Y2RhAuAl4 (Amm2)

This crystal was derived from Y2RhAgAl4 (Amm2) by replacing Ag by Au.

Structure relaxed by r2SCAN in our DFT code. Relaxed separately: PBEsol (our DFT code).

Computing times, on virtual CPUs of a shared AMD EPYC server
Method | k-points | One run
r2SCAN (our DFT code) | 5×9×9 | 1.7 min on 1 CPU
PBEsol (our DFT code) | 5×9×9 | 62 s on 1 CPU
MS0 (VASP) | 5×9×9 | not given
MS2 (GPAW) | 5×9×9 | not given
HSE06 (our DFT code) | 4×7×7 | 82 s on 4 CPUs
HISS+SOC (our DFT code) | 4×7×7 | 4 min on 12 CPUs
PBEsol+DMFT (w2dynamics) | 8×8×6 | not given
One run is the wall time to compute the 8-atom cell from scratch, at fixed geometry with those k-points, plus any analysis of its bands, orbitals and charges, which differs between methods. DMFT's k-points and times are for primitive cells, which can have fewer atoms, and one run covers its bands and all the iterations of its loop.

The resistivity is only the part that phonons cause in a perfect, ordered crystal, by the Boltzmann equation with harmonic phonons and no thermal expansion. In tests, half of 74 compounds measured 1.1 to 2 times r2SCAN's value, or 1.2 to 2.1 times PBEsol's, in part from their defects. A quarter measured more, carbides often several times as much, and a few about a third less than was computed. Spin-orbit coupling is left out, and can matter with Au: in tests with Ta, W, Re, Ir and Pt, leaving it out put the resistivity 4 to 36% low. The mean over directions is the inverse of the mean conductivity, and is near a polycrystal's value.

Property | Method and value
Formation energy (eV/atom) | r2SCAN gives −0.833, PBEsol gives −0.784
Volume per atom (Å³) | r2SCAN gives 19.18, PBEsol gives 18.76
Resistivity from phonons at 300 K (mean over directions), in μΩ cm | r2SCAN gives 30.2, PBEsol gives 32.2
Bulk modulus (GPa) | PBEsol gives 101

It has no band gap in r2SCAN. It has none in HSE06 or HISS+SOC either. Dynamical mean-field theory (PBEsol+DMFT in w2dynamics; U = 4.5 eV and J = 0.67 eV on Rh d) describes the paramagnet at 600 K. Such results depend on U and J. The paramagnet is a Fermi liquid. It has a mass enhancement of 1.0 and no large unscreened d moment.

At 0 K, r2SCAN finds no imaginary vibration in a supercell of 144 atoms.

{"space_group": "Amm2 (No. 38)", "abc_angstrom": [6.974, 4.248, 10.357], "angles": [90, 90, 90], "sites": [["Al", "4c", 0.1897, 0, 0.7172], ["Al", "4c", 0.2976, 0, 0.4233], ["Y", "2a", 0, 0, 0.0036], ["Y", "2b", 0.5, 0, 0.1413], ["Rh", "2a", 0, 0, 0.2813], ["Au", "2b", 0.5, 0, 0.8581]]}